Relaxed structures: HfFe4Pd

One point defect at a time was put into HfFe4Pd: Hf-on-Fe antisite; Hf vacancy; Pd-on-Hf antisite. The perfect cell has 24 atoms. Its lattice was held, and the atoms relaxed.

A neutral Hf-on-Fe antisite in HfFe4Pd (F-43m), 24-atom cell, spin-polarized, relaxed in r2SCAN:
{"group": "R3m", "cell": {"a": 9.761, "c": 11.955}, "sites": [["Fe", "9b", 0.0867, 0.1735, 0.5479], ["Fe", "9b", 0.1684, 0.0842, 0.2044], ["Fe", "9b", 0.1685, 0.337, 0.7084], ["Fe", "18c", 0.0004, 0.2507, 0.8749], ["Hf", "3a", 0, 0, 0.3787], ["Hf", "3a", 0, 0, 0.9971], ["Hf", "9b", 0.1733, 0.3467, 0.3314], ["Pd", "3a", 0, 0, 0.7529], ["Pd", "9b", 0.0007, 0.5004, 0.7485]]}

A neutral Hf-on-Fe antisite in HfFe4Pd (F-43m), 24-atom cell, spin-polarized, relaxed in PBEsol:
{"group": "R3m", "cell": {"a": 9.55, "c": 11.696}, "sites": [["Fe", "9b", 0.0877, 0.1754, 0.5491], ["Fe", "9b", 0.1683, 0.0842, 0.2038], ["Fe", "9b", 0.1685, 0.337, 0.7087], ["Fe", "18c", 0.0011, 0.2502, 0.8745], ["Hf", "3a", 0, 0, 0.3792], ["Hf", "3a", 0, 0, 0.9978], ["Hf", "9b", 0.1729, 0.3457, 0.331], ["Pd", "3a", 0, 0, 0.7524], ["Pd", "9b", 0.0017, 0.5008, 0.7485]]}

A neutral Hf vacancy in HfFe4Pd (F-43m), 24-atom cell, spin-polarized, relaxed in r2SCAN:
{"group": "P-43m", "cell": {"a": 6.902}, "sites": [["Fe", "4e", 0.373, 0.373, 0.627], ["Fe", "12i", 0.123, 0.123, 0.6266], ["Hf", "3c", 0, 0.5, 0.5], ["Pd", "4e", 0.2472, 0.2472, 0.2472]]}

A neutral Hf vacancy in HfFe4Pd (F-43m), 24-atom cell, spin-polarized, relaxed in PBEsol:
{"group": "P-43m", "cell": {"a": 6.753}, "sites": [["Fe", "4e", 0.373, 0.373, 0.627], ["Fe", "12i", 0.1226, 0.1226, 0.6281], ["Hf", "3c", 0, 0.5, 0.5], ["Pd", "4e", 0.2482, 0.2482, 0.2482]]}

A neutral Pd-on-Hf antisite in HfFe4Pd (F-43m), 24-atom cell, spin-polarized, relaxed in r2SCAN:
{"group": "P-43m", "cell": {"a": 6.902}, "sites": [["Fe", "4e", 0.3731, 0.3731, 0.6269], ["Fe", "12i", 0.1235, 0.1235, 0.6271], ["Hf", "3c", 0, 0.5, 0.5], ["Pd", "1a", 0, 0, 0], ["Pd", "4e", 0.249, 0.249, 0.249]]}

A neutral Pd-on-Hf antisite in HfFe4Pd (F-43m), 24-atom cell, spin-polarized, relaxed in PBEsol:
{"group": "P-43m", "cell": {"a": 6.753}, "sites": [["Fe", "4e", 0.3732, 0.3732, 0.6268], ["Fe", "12i", 0.1229, 0.1229, 0.6274], ["Hf", "3c", 0, 0.5, 0.5], ["Pd", "1a", 0, 0, 0], ["Pd", "4e", 0.2489, 0.2489, 0.2489]]}
